Relaxed structures: Mg2ZnO3

In Mg2ZnO3, one Zn atom in 6 was replaced by Li, Cu or In. All runs used one cell of 36 atoms, in which the atoms and the lattice relaxed.

Li substituting for Zn in Mg2ZnO3 (C2/c), 1 in 6, spin-polarized, relaxed in PBE (VASP):
36
Lattice="4.4928 2.1569 4.5059 4.4996 2.1569 -4.4992 0.0019 8.6234 0" pbc="T T T"
O 4.488 4.317 -1.553
Mg 4.498 6.469 -1.553
O 4.509 8.62 -1.553
Mg 4.497 2.157 -1.486
O 7.459 4.319 -1.499
O 1.537 8.618 -1.503
O 2.964 2.204 -0.076
O 3.006 6.413 -0.059
O 5.989 6.524 -0.057
O 6.03 10.734 -0.074
Mg 3.01 4.287 -0.024
Zn 5.984 4.256 -0.009
Mg 5.984 8.65 -0.022
Zn 3.011 8.681 -0.011
Li 4.495 2.157 1.407
Zn 1.508 6.48 1.436
Mg 4.496 6.469 1.448
Zn 7.484 6.457 1.441
Mg 1.532 2.155 1.451
O 1.505 4.271 1.474
O 7.514 4.273 1.483
O 4.499 4.373 1.469
O 4.493 8.564 1.469
O 1.478 8.664 1.479
O 7.487 8.666 1.478
Mg 7.46 10.782 1.455
Mg 5.989 4.288 2.938
Mg 3.001 8.649 2.936
Mg 3.004 4.284 2.97
O 2.996 6.458 2.96
O 5.993 6.479 2.962
Mg 5.986 8.653 2.972
Mg 4.493 2.157 4.443
O 4.497 4.277 4.45
Zn 4.494 6.469 4.472
O 4.491 8.661 4.45

Cu substituting for Zn in Mg2ZnO3 (C2/c), 1 in 6, spin-polarized, relaxed in PBE (VASP):
36
Lattice="4.4989 2.1725 4.5066 4.5057 2.1725 -4.4998 0.0032 8.6832 0" pbc="T T T"
Mg 4.505 6.514 -1.56
Mg 4.503 2.172 -1.52
O 4.518 4.34 -1.539
O 4.492 8.689 -1.539
O 3.001 6.481 -0.078
O 6.007 6.547 -0.076
O 3.015 2.208 -0.037
Mg 3.014 4.35 -0.029
Zn 5.982 4.353 -0.003
Zn 3.026 8.675 -0.005
Mg 5.994 8.678 -0.027
O 5.993 10.82 -0.035
Cu 4.501 2.172 1.447
Zn 1.502 6.509 1.442
Zn 7.504 6.519 1.447
Mg 1.51 2.171 1.458
O 1.515 4.296 1.478
O 7.515 4.298 1.479
O 4.481 4.483 1.483
Mg 4.503 6.514 1.465
O 4.525 8.545 1.483
O 1.49 8.73 1.475
O 7.491 8.732 1.483
Mg 7.496 10.857 1.463
O 3.035 2.165 2.924
Mg 5.987 4.351 2.933
Mg 3.017 8.678 2.931
O 5.969 10.863 2.926
Mg 3.011 4.35 2.966
O 2.979 6.523 2.978
O 6.024 6.505 2.981
Mg 5.992 8.679 2.968
O 4.523 4.293 4.443
O 4.478 8.735 4.443
Mg 4.499 2.172 4.454
Zn 4.5 6.514 4.475

In substituting for Zn in Mg2ZnO3 (C2/c), 1 in 6, relaxed in PBE (VASP):
36
Lattice="4.5729 2.1743 4.584 4.5798 2.1743 -4.5771 -0.0053 8.7085 0" pbc="T T T"
Mg 6.052 4.357 -3.094
Mg 3.1 8.701 -3.096
Mg 4.578 2.174 -1.591
O 4.57 4.353 -1.566
Mg 4.575 6.529 -1.592
O 4.58 8.704 -1.566
O 7.599 4.351 -1.539
Mg 1.539 6.495 -1.534
Mg 7.611 6.562 -1.53
O 1.551 8.706 -1.543
O 3.006 2.261 -0.098
Mg 3.026 4.383 -0.064
O 3.068 6.473 -0.067
O 6.079 6.584 -0.065
Mg 6.121 8.674 -0.062
O 6.141 10.796 -0.096
Zn 6.114 4.41 -0.037
Zn 3.034 8.647 -0.039
In 4.575 2.174 1.459
O 1.54 4.301 1.51
O 7.638 4.29 1.512
O 4.554 4.436 1.521
Zn 1.52 6.519 1.472
Mg 4.573 6.529 1.49
Zn 7.625 6.538 1.477
O 4.591 8.621 1.521
O 1.507 8.767 1.508
O 7.605 8.756 1.514
Mg 6.112 4.39 3.007
O 3.049 6.522 3.01
O 6.094 6.535 3.012
Mg 3.031 8.667 3.005
O 4.581 4.297 4.51
O 4.56 8.76 4.51
Mg 4.573 2.174 4.577
Zn 4.57 6.529 4.56
